Crystal record: LaZnGa (Imm2)

LaZnGa was derived from LaZnAl (Imm2) by replacing Al by Ga.

How was it computed?
The geometry is from r2SCAN (500 eV cutoff) under symmetry constraints. Values from the hybrid HSE06 and PBEsol follow a separate relaxation.

Computing times, on virtual CPUs of a shared AMD EPYC server
Method | k-points | One run
r2SCAN | 10×10×10 | 1.9 min on 2 CPUs
PBEsol | 10×10×10 | 2 min on 1 CPU
HSE06 | 8×8×8 | 2.2 min on 12 CPUs
One run is the wall time to compute the 6-atom cell from scratch, at fixed geometry with those k-points, plus any analysis of its bands, orbitals and charges, which differs between methods.

HSE06 tends to make a metal's bands too wide and its moments too large, so a GGA is often nearer to measurement. The density of states is a broadened average over interpolated bands, and can be 20% or more from the value at the Fermi level itself.

Where are the atoms?
data_LaZnGa
_symmetry_space_group_name_H-M 'Imm2'
_symmetry_Int_Tables_number 44
_cell_length_a 4.626
_cell_length_b 7.686
_cell_length_c 7.595
_cell_angle_alpha 90
_cell_angle_beta 90
_cell_angle_gamma 90
loop_
_atom_site_label
_atom_site_fract_x
_atom_site_fract_y
_atom_site_fract_z
Ga1 0 0.3023 0.701
Zn1 0 0.1887 0.3762
La1 0 0 0.0075
La2 0 0.5 0.0758

What does the calculation predict?
Property | Method and value
Formation energy (eV/atom) | r2SCAN gives −0.607, HSE06 gives −0.615, PBEsol gives −0.548
Volume per atom (Å³) | r2SCAN gives 22.50, HSE06 gives 22.81, PBEsol gives 21.60
Bulk modulus (GPa) | r2SCAN gives 58, PBEsol gives 62
Density of states at E_F (states/eV per atom) | r2SCAN gives 0.48, HSE06 gives 0.37, PBEsol gives 0.55
Shear modulus (GPa) | r2SCAN gives 42, PBEsol gives 43
Debye temperature from elasticity (K) | r2SCAN gives 291, PBEsol gives 291

It has no band gap in r2SCAN. It has none in HSE06 either.

What is known of its stability?
At 0 K, PBEsol finds no imaginary vibration at the zone centre.